Relaxed structures: Ti2RhSi2

Films of Ti2RhSi2 were cut with (001) or (100) faces. Each has the bulk's composition, and bare surfaces. Indices refer to the conventional cell of the ordered crystal (C2/m). The in-plane lattice was held at the bulk's, and all atoms relaxed.

Ti2RhSi2 (C2/m), relaxed in PBEsol (VASP):
{"group": "C2/m", "cell": {"a": 9.673, "b": 3.816, "c": 8.925, "beta": 117.71}, "sites": [["Rh", "4i", 0.2179, 0.5, 0.866], ["Si", "4i", 0.0301, 0.5, 0.383], ["Si", "4i", 0.1347, 0.5, 0.0791], ["Ti", "4i", 0.0068, 0, 0.1786], ["Ti", "4i", 0.1815, 0, 0.5981]]}

Ti2RhSi2 (C2/m), relaxed in vdW-DF2 (VASP):
{"group": "C2/m", "cell": {"a": 9.936, "b": 3.913, "c": 9.182, "beta": 117.89}, "sites": [["Rh", "4i", 0.2174, 0.5, 0.8626], ["Si", "4i", 0.0324, 0.5, 0.3856], ["Si", "4i", 0.1332, 0.5, 0.0768], ["Ti", "4i", 0.0089, 0, 0.1817], ["Ti", "4i", 0.1832, 0, 0.5978]]}

The (001) surface of Ti2RhSi2 (C2/m), 7.9 Å film, relaxed in r2SCAN (VASP):
10
Lattice="3.824 0 0 -1.912 4.8703 0 0 0 19.3522" pbc="T T F"
Si 1.912 2.733 6.495
Ti 0 0.934 6.621
Ti 0 3.49 8.204
Rh 1.912 1.481 8.611
Si 0 0.283 9.099
Si 1.912 3.201 10.253
Rh 0 2.002 10.741
Ti 0 4.864 11.148
Ti 1.912 2.55 12.731
Si 0 0.751 12.857

The (001) surface of Ti2RhSi2 (C2/m), 7.9 Å film, relaxed in PBEsol (VASP):
10
Lattice="3.8159 0 0 -1.9079 4.8363 0 0 0 19.3522" pbc="T T F"
Si 1.908 2.707 6.525
Ti 0 0.909 6.623
Ti 0 3.46 8.213
Rh 1.908 1.476 8.634
Si 0 0.277 9.076
Si 1.908 3.182 10.276
Rh 0 1.984 10.719
Ti 1.908 0 11.139
Ti 1.908 2.55 12.729
Si 0 0.752 12.827

The (001) surface of Ti2RhSi2 (C2/m), 7.9 Å film, relaxed in vdW-DF2 (VASP):
10
Lattice="3.9114 0 0 -1.9557 4.9709 0 0 0 19.3522" pbc="T T F"
Si 1.956 2.989 6.321
Ti 0 1.001 6.611
Ti 0 3.618 8.131
Rh 1.956 1.433 8.3
Si 0 0.38 9.266
Si 1.956 3.176 10.086
Rh 0 2.123 11.052
Ti 0 4.908 11.221
Ti 1.956 2.554 12.741
Si 0 0.566 13.031

The (100) surface of Ti2RhSi2 (C2/m), 8.6 Å film, relaxed in r2SCAN (VASP):
20
Lattice="3.824 0 0 0 9.0052 0 0 0 21.0147" pbc="T T F"
Rh 0 0.21 6.616
Ti 1.912 1.914 7.103
Si 0 6.84 7.059
Si 0 3.369 8.212
Ti 1.912 5.242 8.202
Ti 1.912 8.313 8.38
Si 0 1.031 8.797
Si 0 6.796 9.418
Ti 1.912 2.354 9.923
Rh 0 4.577 10.267
Rh 1.912 6.624 10.747
Ti 0 8.847 11.091
Si 1.912 4.405 11.597
Si 1.912 1.165 12.218
Ti 0 2.888 12.635
Ti 0 5.959 12.813
Si 1.912 7.832 12.802
Ti 0 0.282 13.912
Si 1.912 4.362 13.956
Rh 1.912 1.986 14.399

The (100) surface of Ti2RhSi2 (C2/m), 8.6 Å film, relaxed in PBEsol (VASP):
20
Lattice="3.8159 0 0 0 8.9253 0 0 0 21.0147" pbc="T T F"
Rh 0 0.207 6.641
Ti 1.908 1.888 7.136
Si 0 6.765 7.058
Si 0 3.348 8.208
Ti 1.908 5.195 8.227
Ti 1.908 8.234 8.379
Si 0 1.013 8.826
Si 0 6.746 9.417
Ti 1.908 2.346 9.912
Rh 0 4.537 10.269
Rh 1.908 6.564 10.745
Ti 0 8.756 11.103
Si 1.908 4.355 11.597
Si 1.908 1.164 12.189
Ti 0 2.868 12.636
Ti 0 5.907 12.787
Si 1.908 7.754 12.806
Ti 0 0.289 13.879
Si 1.908 4.337 13.957
Rh 1.908 1.969 14.374

The (100) surface of Ti2RhSi2 (C2/m), 8.6 Å film, relaxed in vdW-DF2 (VASP):
20
Lattice="3.9114 0 0 0 9.1818 0 0 0 21.0147" pbc="T T F"
Rh 0 0.213 6.536
Si 0 6.939 6.97
Ti 1.956 1.941 7.08
Si 0 3.442 8.116
Ti 1.956 5.359 8.146
Ti 1.956 8.483 8.321
Si 0 1.055 8.803
Si 0 6.933 9.38
Ti 1.956 2.409 9.903
Rh 0 4.646 10.254
Rh 1.956 6.774 10.761
Ti 0 9.012 11.112
Si 1.956 4.488 11.635
Si 1.956 1.184 12.212
Ti 0 2.938 12.694
Ti 0 6.061 12.869
Si 1.956 7.979 12.899
Ti 0 0.298 13.934
Si 1.956 4.482 14.044
Rh 1.956 2.026 14.479
